LaU3As4 (Pm-3m)

This crystal was modelled from USb (Pm-3m) by replacing Sb by As, then relaxing it anew from the rocksalt structure, then replacing 25% of the U by La in an ordered pattern.

Method
Structure relaxed by PBEsol in our DFT code. Also run on that structure: r2SCAN+SOC (VASP).

Computing times, on virtual CPUs of a shared AMD EPYC server
Method | k-points | One run
PBEsol (our DFT code) | 6×6×6 | 81 s on 1 CPU
r2SCAN (our DFT code) | 6×6×6 | 1.7 min on 1 CPU
r2SCAN+SOC (VASP) | 6×6×6 | not given
HISS (our DFT code) | 4×4×4 | 82 s on 16 CPUs
One run is the wall time to compute the 8-atom cell from scratch, at fixed geometry with those k-points, plus any analysis of its bands, orbitals and charges, which differs between methods.

In compounds of U, Np and Pu the orbital moment opposes the spin and is usually the larger, so a spin moment doesn't compare with a measured moment. Several 5f metals to which DFT gives moments, such as δ-Pu and UAl2, really have no magnetic order. Spin-orbit coupling is strong in a 5f shell, and a method leaves it out unless its name or settings say otherwise. PBEsol: Without a Hubbard U, the 5f levels lie too near the Fermi level, and PBEsol's volumes for magnetic 5f compounds are typically 4 to 5% below the measured ones. r2SCAN+SOC: A partly filled 5f shell can settle in one of several states, which need not be the lowest, nor the same in every cell. Bulk LaU3As4 was computed with parallel spins. At its relaxed geometry under PBEsol, the lower of two antiparallel starts ends within 15 meV per magnetic atom, so the true order is left open.

Properties
Formation energy (eV/atom): PBEsol gives −0.753
Spin moment per atom (μB): PBEsol gives 0.91, r2SCAN+SOC gives 0.90
Volume per atom (Å³): PBEsol gives 24.29
Bulk modulus (GPa): PBEsol gives 91

It has no band gap in PBEsol, and the states at the Fermi level are mainly U f. r2SCAN in our DFT code disagrees on the formation energy, giving −1.314 eV/atom.

Stability
At 0 K, PBEsol finds no imaginary vibration at the zone centre. Its PBEsol energy of mixing from UAs and LaAs in the Fm-3m structure is +55 meV/atom.

Structure
The crystal is cubic, Pm-3m (No. 221), with a = 5.792 Å. Its sites are As 1a (0, 0, 0), 3c (0, 1/2, 1/2); La 1b (1/2, 1/2, 1/2); U 3d (0, 0, 1/2).